Relaxed structures: Cd5ZnSSe5

In Cd5ZnSSe5, every Cd atom was replaced by Mg, Sn or Hg. Each began in the structure of Cd5ZnSSe5, and the atoms and the lattice relaxed within its symmetry.

Hg5ZnSSe5 (Pm), held on the lattice of Cd5ZnSSe5, relaxed in PBE (VASP):
{"group": "Pm", "cell": {"a": 7.448, "b": 4.281, "c": 10.553, "beta": 90.02}, "sites": [["Hg", "1a", 0.004, 0, 0.0178], ["Hg", "1a", 0.3227, 0, 0.646], ["Hg", "1a", 0.6548, 0, 0.3384], ["Hg", "1b", 0.4961, 0.5, 0.9875], ["Hg", "1b", 0.8411, 0.5, 0.6658], ["S", "1a", 0.3133, 0, 0.4024], ["Se", "1a", 0.0049, 0, 0.7622], ["Se", "1a", 0.6611, 0, 0.084], ["Se", "1b", 0.1761, 0.5, 0.1059], ["Se", "1b", 0.4967, 0.5, 0.7373], ["Se", "1b", 0.8534, 0.5, 0.4126], ["Zn", "1b", 0.1758, 0.5, 0.34]]}
